Relaxed structures: Cu4CdHgSn2Te8

Hydrostatic pressure was applied to Cu4CdHgSn2Te8. The atoms and the lattice relaxed at each pressure.

Cu4CdHgSn2Te8 (Amm2), relaxed in r2SCAN (VASP):
{"group": "Amm2", "cell": {"a": 8.858, "b": 8.844, "c": 12.369}, "sites": [["Cd", "2b", 0.5, 0, 0.4999], ["Cu", "8f", 0.2497, 0.2497, 0.2502], ["Hg", "2a", 0, 0, 0.0001], ["Sn", "2a", 0, 0, 0.4997], ["Sn", "2b", 0.5, 0, 0.0003], ["Te", "4c", 0.2472, 0, 0.6416], ["Te", "4c", 0.2527, 0, 0.1425], ["Te", "4d", 0, 0.247, 0.3575], ["Te", "4e", 0.5, 0.2475, 0.858]]}

Cu4CdHgSn2Te8 (Amm2), relaxed in SOGGA (VASP):
{"group": "Amm2", "cell": {"a": 8.744, "b": 8.733, "c": 12.204}, "sites": [["Cd", "2b", 0.5, 0, 0.4998], ["Cu", "8f", 0.2499, 0.2499, 0.7501], ["Hg", "2a", 0, 0, 0.0001], ["Sn", "2a", 0, 0, 0.4996], ["Sn", "2b", 0.5, 0, 0.0005], ["Te", "4c", 0.2494, 0, 0.6431], ["Te", "4c", 0.2505, 0, 0.1443], ["Te", "4d", 0, 0.2494, 0.3559], ["Te", "4e", 0.5, 0.2494, 0.8565]]}

Cu4CdHgSn2Te8 (Amm2), at 2 GPa, relaxed in r2SCAN (VASP):
{"group": "Amm2", "cell": {"a": 8.747, "b": 8.729, "c": 12.222}, "sites": [["Cd", "2b", 0.5, 0, 0.4999], ["Cu", "8f", 0.25, 0.2499, 0.2502], ["Hg", "2a", 0, 0, 0.0001], ["Sn", "2a", 0, 0, 0.4997], ["Sn", "2b", 0.5, 0, 0.0004], ["Te", "4c", 0.2478, 0, 0.6418], ["Te", "4c", 0.2522, 0, 0.1428], ["Te", "4d", 0, 0.2475, 0.3571], ["Te", "4e", 0.5, 0.248, 0.8578]]}

Cu4CdHgSn2Te8 (Amm2), at 2 GPa, relaxed in PBEsol (VASP):
{"group": "Amm2", "cell": {"a": 8.677, "b": 8.67, "c": 12.119}, "sites": [["Cd", "2b", 0.5, 0, 0.4998], ["Cu", "8f", 0.25, 0.2498, 0.75], ["Hg", "2a", 0, 0, 0], ["Sn", "2a", 0, 0, 0.4996], ["Sn", "2b", 0.5, 0, 0.0005], ["Te", "4c", 0.2497, 0, 0.6431], ["Te", "4c", 0.2504, 0, 0.1443], ["Te", "4d", 0, 0.2494, 0.356], ["Te", "4e", 0.5, 0.2498, 0.8567]]}

Cu4CdHgSn2Te8 (Amm2), at 2 GPa, relaxed in SOGGA (VASP):
{"group": "Amm2", "cell": {"a": 8.64, "b": 8.637, "c": 12.061}, "sites": [["Cd", "2b", 0.5, 0, 0.4997], ["Cu", "8f", 0.2499, 0.2498, 0.75], ["Hg", "2a", 0, 0, 0], ["Sn", "2a", 0, 0, 0.4996], ["Sn", "2b", 0.5, 0, 0.0005], ["Te", "4c", 0.2496, 0, 0.6433], ["Te", "4c", 0.2502, 0, 0.1445], ["Te", "4d", 0, 0.2495, 0.3559], ["Te", "4e", 0.5, 0.2499, 0.8564]]}

Cu4CdHgSn2Te8 (Amm2), at 4 GPa, relaxed in r2SCAN (VASP):
{"group": "Amm2", "cell": {"a": 8.651, "b": 8.643, "c": 12.088}, "sites": [["Cd", "2b", 0.5, 0, 0.5], ["Cu", "8f", 0.25, 0.25, 0.7501], ["Hg", "2a", 0, 0, 0], ["Sn", "2a", 0, 0, 0.4997], ["Sn", "2b", 0.5, 0, 0.0003], ["Te", "4c", 0.2482, 0, 0.6421], ["Te", "4c", 0.252, 0, 0.1431], ["Te", "4d", 0, 0.2479, 0.3569], ["Te", "4e", 0.5, 0.2483, 0.8577]]}

Cu4CdHgSn2Te8 (Amm2), at 4 GPa, relaxed in PBEsol (VASP):
{"group": "Amm2", "cell": {"a": 8.583, "b": 8.582, "c": 12.0}, "sites": [["Cd", "2b", 0.5, 0, 0.4996], ["Cu", "8f", 0.25, 0.2496, 0.75], ["Hg", "2a", 0, 0, 0.0002], ["Sn", "2a", 0, 0, 0.4995], ["Sn", "2b", 0.5, 0, 0.0005], ["Te", "4c", 0.2499, 0, 0.6431], ["Te", "4c", 0.2502, 0, 0.1446], ["Te", "4d", 0, 0.2496, 0.3559], ["Te", "4e", 0.5, 0.25, 0.8566]]}

Cu4CdHgSn2Te8 (Amm2), at 4 GPa, relaxed in SOGGA (VASP):
{"group": "Amm2", "cell": {"a": 8.553, "b": 8.55, "c": 11.946}, "sites": [["Cd", "2b", 0.5, 0, 0.4996], ["Cu", "8f", 0.25, 0.2497, 0.75], ["Hg", "2a", 0, 0, 0.0002], ["Sn", "2a", 0, 0, 0.4995], ["Sn", "2b", 0.5, 0, 0.0006], ["Te", "4c", 0.25, 0, 0.1448], ["Te", "4c", 0.25, 0, 0.6433], ["Te", "4d", 0, 0.2499, 0.3557], ["Te", "4e", 0.5, 0.2499, 0.3563]]}

Cu4CdHgSn2Te8 (Amm2), at 8 GPa, relaxed in r2SCAN (VASP):
{"group": "Amm2", "cell": {"a": 8.498, "b": 8.493, "c": 11.882}, "sites": [["Cd", "2b", 0.5, 0, 0.4999], ["Cu", "8f", 0.2501, 0.2498, 0.75], ["Hg", "2a", 0, 0, 0.0001], ["Sn", "2a", 0, 0, 0.4997], ["Sn", "2b", 0.5, 0, 0.0004], ["Te", "4c", 0.2489, 0, 0.6424], ["Te", "4c", 0.2515, 0, 0.1436], ["Te", "4d", 0, 0.2486, 0.3566], ["Te", "4e", 0.5, 0.2489, 0.8575]]}

Cu4CdHgSn2Te8 (Amm2), at 8 GPa, relaxed in PBEsol (VASP):
{"group": "Amm2", "cell": {"a": 8.441, "b": 8.435, "c": 11.801}, "sites": [["Cd", "2b", 0.5, 0, 0.499], ["Cu", "8f", 0.2501, 0.249, 0.75], ["Hg", "2a", 0, 0, 0.001], ["Sn", "2a", 0, 0, 0.4989], ["Sn", "2b", 0.5, 0, 0.0011], ["Te", "4c", 0.2499, 0, 0.1455], ["Te", "4c", 0.2505, 0, 0.6425], ["Te", "4d", 0, 0.2492, 0.8556], ["Te", "4e", 0.5, 0.2499, 0.8563]]}

Cu4CdHgSn2Te8 (Amm2), at 8 GPa, relaxed in SOGGA (VASP):
{"group": "Amm2", "cell": {"a": 8.416, "b": 8.409, "c": 11.75}, "sites": [["Cd", "2b", 0.5, 0, 0.4989], ["Cu", "8f", 0.25, 0.2489, 0.75], ["Hg", "2a", 0, 0, 0.0012], ["Sn", "2a", 0, 0, 0.4987], ["Sn", "2b", 0.5, 0, 0.0012], ["Te", "4c", 0.2497, 0, 0.1458], ["Te", "4c", 0.2506, 0, 0.6426], ["Te", "4d", 0, 0.2489, 0.8554], ["Te", "4e", 0.5, 0.2499, 0.8561]]}
